Relaxed structures: Sr2FeVO6

In Sr2FeVO6 at 4 GPa, every Fe atom was replaced by Mn or Co. Each began in the structure of Sr2FeVO6, and the atoms and the lattice relaxed at 4 GPa within its symmetry.

Sr2MnVO6 (P4/mmm), at 4 GPa, spin-polarized, relaxed in PBEsol (VASP):
{"group": "P4/mmm", "cell": {"a": 3.797, "c": 7.483}, "sites": [["Mn", "1c", 0.5, 0.5, 0], ["O", "2e", 0, 0.5, 0.5], ["O", "2f", 0, 0.5, 0], ["O", "2h", 0.5, 0.5, 0.2514], ["Sr", "2g", 0, 0, 0.2418], ["V", "1d", 0.5, 0.5, 0.5]]}
